CoPdGeSi (Pmn21)

This crystal was modelled from CoNiGeSi (Pmn21; itself made from NiSi by substitution) by replacing Ni by Pd.

Structure relaxed by PBEsol in the program VASP. Relaxed separately: the machine-learned potential MACE-MPA-0 and LDA (GPAW).

Computing times, on virtual CPUs of a shared server
Method | k-points | One run
PBEsol (VASP) | 11×7×6 | not given
LDA (GPAW) | 11×7×6 | 2.3 min on 4 CPUs
r2SCAN (VASP) | 11×7×6 | not given
MACE-MPA-0 | n/a | under 1 s on 1 CPU
One run is the wall time to compute the 8-atom cell from scratch, at fixed geometry with those k-points, plus any analysis of its bands, orbitals and charges, which differs between methods.

The density of states is a broadened average over interpolated bands, and can be 20% or more from the value at the Fermi level itself. The properties listed below are for a state with no moment on Co.

The crystal is orthorhombic, Pmn21 (No. 31), with a = 3.312 Å, b = 5.433 Å, c = 6.048 Å. Its sites are Si 2a (0, 0.946, 0.425); Co 2a (0, 0.761, 0.805); Pd 2a (0, 0.250, 0.692); Ge 2a (0, 0.422, 0.078).

Property | Method and value
Formation energy (eV/atom) | PBEsol gives −0.464, MACE-MPA-0 gives −0.383, LDA gives −0.488
Volume per atom (Å³) | PBEsol gives 13.60, MACE-MPA-0 gives 14.00, LDA gives 13.32
Bulk modulus (GPa) | MACE-MPA-0 gives 148
Density of states at E_F (states/eV per atom) | PBEsol gives 0.34, LDA gives 0.32

It has no band gap in PBEsol, and the states at the Fermi level are mainly Co d.

At 0 K, MACE-MPA-0 finds no imaginary vibration in a supercell of 32 atoms.